Relaxed structures: Ti2O

In Ti2O, one Ti atom in 18 was replaced by Ag, W or Pb. All runs used one cell of 27 atoms, in which the atoms and the lattice relaxed.

Ag substituting for Ti in Ti2O (P-3m1), 1 in 18, relaxed in r2SCAN (VASP):
{"group": "R3m", "cell": {"a": 8.885, "c": 14.608}, "sites": [["Ag", "3a", 0, 0, 0.0015], ["O", "9b", 0.102, 0.551, 0.5474], ["O", "9b", 0.1062, 0.5531, 0.8904], ["O", "9b", 0.1095, 0.5548, 0.2218], ["Ti", "3a", 0, 0, 0.3114], ["Ti", "3a", 0, 0, 0.6433], ["Ti", "9b", 0.2207, 0.1104, 0.7975], ["Ti", "9b", 0.2212, 0.4425, 0.8025], ["Ti", "9b", 0.2219, 0.4438, 0.1326], ["Ti", "18c", 0.0022, 0.3305, 0.9779]]}

Ag substituting for Ti in Ti2O (P-3m1), 1 in 18, relaxed in PBEsol (VASP):
{"group": "R3m", "cell": {"a": 8.882, "c": 14.313}, "sites": [["Ag", "3a", 0, 0, 0.0043], ["O", "9b", 0.1064, 0.5532, 0.5473], ["O", "9b", 0.1066, 0.5533, 0.8905], ["O", "9b", 0.109, 0.5545, 0.2215], ["Ti", "3a", 0, 0, 0.3092], ["Ti", "3a", 0, 0, 0.6396], ["Ti", "9b", 0.2208, 0.4416, 0.806], ["Ti", "9b", 0.2214, 0.1107, 0.7989], ["Ti", "9b", 0.2218, 0.4437, 0.1353], ["Ti", "18c", 0.0023, 0.3304, 0.9747]]}

W substituting for Ti in Ti2O (P-3m1), 1 in 18, relaxed in r2SCAN (VASP):
{"group": "R3m", "cell": {"a": 8.852, "c": 14.521}, "sites": [["O", "9b", 0.1074, 0.5537, 0.5544], ["O", "9b", 0.1099, 0.5549, 0.2221], ["O", "9b", 0.1111, 0.2222, 0.2225], ["Ti", "3a", 0, 0, 0.3123], ["Ti", "3a", 0, 0, 0.6443], ["Ti", "9b", 0.2207, 0.1104, 0.4665], ["Ti", "9b", 0.2213, 0.1107, 0.1327], ["Ti", "9b", 0.2219, 0.111, 0.7983], ["Ti", "18c", 0.0002, 0.3341, 0.6449], ["W", "3a", 0, 0, 0.9835]]}

W substituting for Ti in Ti2O (P-3m1), 1 in 18, relaxed in PBEsol (VASP):
{"group": "R3m", "cell": {"a": 8.845, "c": 14.234}, "sites": [["O", "9b", 0.1051, 0.5525, 0.5543], ["O", "9b", 0.1099, 0.555, 0.2223], ["O", "9b", 0.111, 0.2221, 0.2225], ["Ti", "3a", 0, 0, 0.3106], ["Ti", "3a", 0, 0, 0.6427], ["Ti", "9b", 0.2201, 0.1101, 0.1337], ["Ti", "9b", 0.2209, 0.1105, 0.4685], ["Ti", "9b", 0.2217, 0.1108, 0.8006], ["Ti", "18c", 0.0003, 0.333, 0.9767], ["W", "3a", 0, 0, 0.9811]]}

Pb substituting for Ti in Ti2O (P-3m1), 1 in 18, relaxed in r2SCAN (VASP):
{"group": "R3m", "cell": {"a": 8.894, "c": 14.818}, "sites": [["O", "9b", 0.1061, 0.553, 0.547], ["O", "9b", 0.1086, 0.5543, 0.8918], ["O", "9b", 0.1099, 0.555, 0.2207], ["Pb", "3a", 0, 0, 0.0058], ["Ti", "3a", 0, 0, 0.3134], ["Ti", "3a", 0, 0, 0.6415], ["Ti", "9b", 0.2194, 0.4389, 0.8054], ["Ti", "9b", 0.2216, 0.1108, 0.7957], ["Ti", "9b", 0.2217, 0.4435, 0.1321], ["Ti", "18c", 0.0004, 0.3333, 0.9769]]}

Pb substituting for Ti in Ti2O (P-3m1), 1 in 18, relaxed in PBEsol (VASP):
{"group": "R3m", "cell": {"a": 8.874, "c": 14.561}, "sites": [["O", "9b", 0.109, 0.5545, 0.8917], ["O", "9b", 0.1093, 0.5546, 0.2203], ["O", "9b", 0.1109, 0.2218, 0.8805], ["Pb", "3a", 0, 0, 0.0081], ["Ti", "3a", 0, 0, 0.312], ["Ti", "3a", 0, 0, 0.6392], ["Ti", "9b", 0.2188, 0.4377, 0.8086], ["Ti", "9b", 0.2217, 0.1109, 0.7962], ["Ti", "9b", 0.2218, 0.4436, 0.1338], ["Ti", "18c", 0.0002, 0.3327, 0.9746]]}
